Crystal record: Cs3KAu2P2 (Pm)

The starting structure is a calculated one from the Open Quantum Materials Database.

Method
Our DFT code relaxed the cell in r2SCAN, with our DFT code's soft PAW datasets, plane waves to 500 eV, Gaussian smearing of 0.02 eV. A copy was also relaxed with the hybrid HSE06 (VASP) and PBEsol (our DFT code).

Computing times, on virtual CPUs of a shared AMD EPYC server
Method | k-points | One run
r2SCAN (our DFT code) | 4×4×5 | 1.9 min on 1 CPU
PBEsol (our DFT code) | 4×4×5 | 69 s on 1 CPU
MS1 (VASP) | 4×4×5 | not given
r2SCAN+D4 (our DFT code) | 4×4×5 | 64 s on 1 CPU
PBE0 (VASP) | 3×3×3 | not given
HSE06 (VASP) | 3×3×3 | not given
One run is the wall time to compute the 8-atom cell from scratch, at fixed geometry with those k-points, plus any analysis of its bands, orbitals and charges, which differs between methods. Semilocal runs correct the energies, forces and stresses of PBE0 (VASP) and HSE06 (VASP) for a coarse k-mesh, and a single run's time leaves them out.

The formation energy's elemental references include orthorhombic P. The HSE06 k-mesh is coarse, which can put its gap about 0.05 eV off.

Properties
Property | Method and value
Band gap (eV) | r2SCAN gives 0.99, HSE06 gives 1.40, PBEsol gives 0.69
Formation energy (eV/atom) | r2SCAN gives −0.575, HSE06 gives −0.472, PBEsol gives −0.461
Volume per atom (Å³) | r2SCAN gives 33.74, HSE06 gives 34.28, PBEsol gives 32.06
Bulk modulus (GPa) | PBEsol gives 20
Harmonic-mean electron mass (m_e) | r2SCAN gives 0.427, PBEsol gives 0.383
Harmonic-mean hole mass (m_e) | r2SCAN gives 1.29, HSE06 gives 1.23, PBEsol gives 1.38

In r2SCAN the gap is indirect; the valence edge is mainly P p. PBE0 typically makes a semiconductor's gap 0.5 eV too wide. The hybrid PBE0 in the program VASP disagrees on the band gap, giving 2.04 eV.

Stability
At 0 K, r2SCAN finds no imaginary vibration at the zone centre.

Structure
The crystal is monoclinic (Pm). Its primitive cell in POSCAR format:
Cs3KAu2P2
1.0
6.7545 0 0.0218
0 6.5996 0
-2.1746 0 6.0477
P K Cs Au
2 1 3 2
Direct
0.4283 0 0.7469
0.938 0.5 0.334
0.6723 0.5 0.7193
0.0104 0 0.986
0.6766 0 0.3392
0.3519 0.5 0.0698
0.1894 0.2496 0.5297
0.1894 0.7504 0.5297